Relaxed structures: Pt2Si

In Pt2Si, one Si atom in 8 was replaced by Al or Ga. All runs used one cell of 24 atoms, in which the atoms and the lattice relaxed.

Al substituting for Si in Pt2Si (I4/mmm), 1 in 8, relaxed in PBEsol (VASP):
{"group": "I4/mmm", "cell": {"a": 7.913, "c": 11.762}, "sites": [["Al", "2a", 0, 0, 0], ["Pt", "16n", 0, 0.2491, 0.3757], ["Pt", "16n", 0, 0.2532, 0.1273], ["Si", "2b", 0, 0, 0.5], ["Si", "4c", 0, 0.5, 0], ["Si", "8f", 0.25, 0.25, 0.25]]}
